Relaxed structures: LaTi2Ga4

Films of LaTi2Ga4 were cut with (100) or (101) faces. Each has the bulk's composition, and bare surfaces. Indices refer to the conventional cell of the ordered crystal (I4/mmm). The in-plane lattice was held at the bulk's, and all atoms relaxed.

The (100) surface of LaTi2Ga4 (I4/mmm), 13.7 Å film, relaxed in r2SCAN:
28
Lattice="5.4732 0 0 0 6.9019 0 0 0 25.9361" pbc="T T F"
Ga 0 2.063 6.583
Ga 0 4.839 6.583
La 2.737 3.451 7.351
Ti 1.307 0 7.861
Ti 4.166 0 7.861
Ga 0 2.146 9.195
Ga 0 4.756 9.195
Ga 2.737 1.429 9.815
Ga 2.737 5.473 9.815
La 0 0 11.257
Ti 1.356 3.451 11.269
Ti 4.117 3.451 11.269
Ga 2.737 1.346 12.556
Ga 2.737 5.556 12.556
Ga 0 2.105 13.38
Ga 0 4.797 13.38
Ti 1.38 0 14.667
Ti 4.093 0 14.667
La 2.737 3.451 14.679
Ga 0 2.022 16.121
Ga 0 4.88 16.121
Ga 2.737 1.305 16.741
Ga 2.737 5.597 16.741
Ti 1.429 3.451 18.075
Ti 4.044 3.451 18.075
La 0 0 18.585
Ga 2.737 1.388 19.353
Ga 2.737 5.514 19.353

The (100) surface of LaTi2Ga4 (I4/mmm), 13.7 Å film, relaxed in PBEsol:
28
Lattice="5.395 0 0 0 6.8476 0 0 0 25.9361" pbc="T T F"
Ga 0 2.043 6.602
Ga 0 4.804 6.602
La 2.697 3.424 7.444
Ti 1.295 0 7.895
Ti 4.1 0 7.895
Ga 0 2.129 9.218
Ga 0 4.719 9.218
Ga 2.697 1.409 9.845
Ga 2.697 5.439 9.845
La 0 0 11.266
Ti 1.338 3.424 11.278
Ti 4.057 3.424 11.278
Ga 2.697 1.336 12.563
Ga 2.697 5.512 12.563
Ga 0 2.088 13.373
Ga 0 4.76 13.373
Ti 1.36 0 14.658
Ti 4.035 0 14.658
La 2.697 3.424 14.67
Ga 0 2.015 16.092
Ga 0 4.833 16.092
Ga 2.697 1.295 16.718
Ga 2.697 5.552 16.718
Ti 1.403 3.424 18.041
Ti 3.992 3.424 18.041
La 0 0 18.492
Ga 2.697 1.381 19.334
Ga 2.697 5.467 19.334

The (101) surface of LaTi2Ga4 (I4/mmm), 12.7 Å film, relaxed in r2SCAN:
21
Lattice="5.5953 -0.0068 0 -1.3318 5.4345 0 0 0 24.0641" pbc="T T F"
Ga 0.079 1.556 6.577
Ga 2.77 4.983 6.577
Ti 0.015 4.377 6.811
La 2.822 2.171 7.571
Ti -1.21 5.339 8.881
Ga -0.13 2.734 9.055
Ga 1.576 4.907 9.055
Ga 1.648 1.411 10.675
Ga 3.283 3.493 10.675
Ti 4.425 0.912 10.992
La 0.289 4.161 12.032
Ti 3.081 1.968 13.072
Ga 0.263 1.477 13.389
Ga 2.891 4.822 13.389
Ga 2.041 0.153 15.009
Ga 4.598 3.409 15.009
Ti 1.789 2.983 15.183
La 4.684 0.709 16.493
Ti 0.564 3.945 17.253
Ga 1.832 1.331 17.488
Ga 3.404 3.332 17.488

The (101) surface of LaTi2Ga4 (I4/mmm), 12.7 Å film, relaxed in PBEsol:
21
Lattice="5.5427 0 0 -1.3128 5.385 0 0 0 24.0641" pbc="T T F"
Ga 0.052 1.584 6.62
Ga 2.703 4.959 6.62
Ti -0.032 4.379 6.881
La 2.767 2.18 7.654
Ti -1.227 5.318 8.929
Ga -0.154 2.735 9.094
Ga 1.536 4.887 9.094
Ga 1.61 1.417 10.708
Ga 3.234 3.485 10.708
Ti 4.369 0.922 10.995
La 0.292 4.125 12.032
Ti 3.07 1.942 13.069
Ga 0.286 1.447 13.356
Ga 2.892 4.764 13.356
Ga 2.05 0.129 14.97
Ga 4.59 3.362 14.97
Ti 1.811 2.931 15.135
La 4.672 0.684 16.41
Ti 0.615 3.87 17.183
Ga 1.844 1.28 17.444
Ga 3.423 3.29 17.444
